Orthorhombic Cs3NbSe2Te2 from first principles

Cs3NbSe2Te2 was derived from K3NbSe2Te2 (Fmm2) by replacing K by Cs.

How was it computed?
Structure relaxed by HSE06 in our DFT code. Relaxed separately: r2SCAN (our DFT code) and r2SCAN+rVV10+SOC (our DFT code).

Computing times, on virtual CPUs of a shared AMD EPYC server
Method | k-points | One run
HSE06 (our DFT code) | 4×4×4 | 68 s on 4 CPUs
HSE06 (VASP) | 3×3×3 | not given
r2SCAN (our DFT code) | 4×4×4 | 94 s on 1 CPU
r2SCAN+rVV10+SOC (our DFT code) | 4×4×4 | 88 s on 2 CPUs
TM (VASP) | 4×4×4 | not given
HISS (our DFT code) | 3×3×3 | 74 s on 2 CPUs
One run is the wall time to compute the 8-atom cell from scratch, at fixed geometry with those k-points, plus any analysis of its bands, orbitals and charges, which differs between methods. Semilocal runs correct the energies, forces and stresses of HSE06 (VASP) and HISS (our DFT code) for a coarse k-mesh, and a single run's time leaves them out.

Where are the atoms?
The crystal is orthorhombic (Fmm2). Its primitive cell in POSCAR format:
Cs3NbSe2Te2
1.0
0 6.9402 4.6595
5.7207 0 4.6595
5.7207 6.9402 0
Cs Se Nb Te
3 2 1 2
Direct
0.0077 0.0077 0.9923
0.3967 0.3967 0.1033
0.8967 0.8967 0.6033
0.1758 0.511 0.8242
0.511 0.1758 0.489
0.4924 0.4924 0.5076
0.4895 0.8079 0.1921
0.8079 0.4895 0.5105

What is known of its stability?
At 0 K, the machine-learned potential PET-OMat-S finds almost no stiffness against one strain.

What does the calculation predict?
Band gap (eV): HSE06 gives 2.37, r2SCAN gives 1.91, r2SCAN+rVV10+SOC gives 1.78
Formation energy (eV/atom): HSE06 gives −1.124, r2SCAN gives −1.208, r2SCAN+rVV10+SOC gives −1.183
Volume per atom (Å³): HSE06 gives 46.25, r2SCAN gives 45.74, r2SCAN+rVV10+SOC gives 43.70
Harmonic-mean electron mass (m_e): HSE06 gives 0.943, r2SCAN gives 1.032, r2SCAN+rVV10+SOC gives 0.988
Harmonic-mean hole mass (m_e): HSE06 gives 1.36, r2SCAN gives 1.40, r2SCAN+rVV10+SOC gives 1.50

In HSE06 the gap is direct. PBEsol+D3(BJ) in our DFT code disagrees on the volume per atom, giving 39.85 Å³.